Relaxed structures: Y3Ir

Hydrostatic pressure was applied to Y3Ir. The atoms and the lattice relaxed at each pressure.

Y3Ir (Cmcm), at 2 GPa, relaxed in r2SCAN (VASP):
{"group": "Cmcm", "cell": {"a": 3.877, "b": 12.048, "c": 9.012}, "sites": [["Ir", "4c", 0, 0.2553, 0.25], ["Y", "4c", 0, 0.0732, 0.75], ["Y", "8f", 0, 0.3583, 0.5669]]}

Y3Ir (Cmcm), at 2 GPa, relaxed in PBEsol (GPAW):
{"group": "Cmcm", "cell": {"a": 3.833, "b": 11.736, "c": 8.917}, "sites": [["Ir", "4c", 0, 0.2523, 0.25], ["Y", "4c", 0, 0.0712, 0.75], ["Y", "8f", 0, 0.359, 0.5653]]}

Y3Ir (Cmcm), at 4 GPa, relaxed in r2SCAN (VASP):
{"group": "Cmcm", "cell": {"a": 3.859, "b": 11.881, "c": 8.918}, "sites": [["Ir", "4c", 0, 0.2552, 0.25], ["Y", "4c", 0, 0.0705, 0.75], ["Y", "8f", 0, 0.3591, 0.566]]}

Y3Ir (Cmcm), at 4 GPa, relaxed in PBEsol (GPAW):
{"group": "Cmcm", "cell": {"a": 3.812, "b": 11.545, "c": 8.852}, "sites": [["Ir", "4c", 0, 0.2505, 0.25], ["Y", "4c", 0, 0.069, 0.75], ["Y", "8f", 0, 0.36, 0.564]]}

Y3Ir (Cmcm), at 6 GPa, relaxed in r2SCAN (VASP):
{"group": "Cmcm", "cell": {"a": 3.843, "b": 11.724, "c": 8.839}, "sites": [["Ir", "4c", 0, 0.2549, 0.25], ["Y", "4c", 0, 0.0683, 0.75], ["Y", "8f", 0, 0.3597, 0.5652]]}

Y3Ir (Cmcm), at 6 GPa, relaxed in PBEsol (GPAW):
{"group": "Cmcm", "cell": {"a": 3.789, "b": 11.378, "c": 8.804}, "sites": [["Ir", "4c", 0, 0.2487, 0.25], ["Y", "4c", 0, 0.0673, 0.75], ["Y", "8f", 0, 0.361, 0.5627]]}

Y3Ir (Cmcm), at 8 GPa, relaxed in r2SCAN (VASP):
{"group": "Cmcm", "cell": {"a": 3.829, "b": 11.58, "c": 8.771}, "sites": [["Ir", "4c", 0, 0.2543, 0.25], ["Y", "4c", 0, 0.0666, 0.75], ["Y", "8f", 0, 0.3603, 0.5644]]}

Y3Ir (Cmcm), at 8 GPa, relaxed in PBEsol (GPAW):
{"group": "Cmcm", "cell": {"a": 3.767, "b": 11.241, "c": 8.756}, "sites": [["Ir", "4c", 0, 0.2474, 0.25], ["Y", "4c", 0, 0.066, 0.75], ["Y", "8f", 0, 0.3617, 0.5615]]}
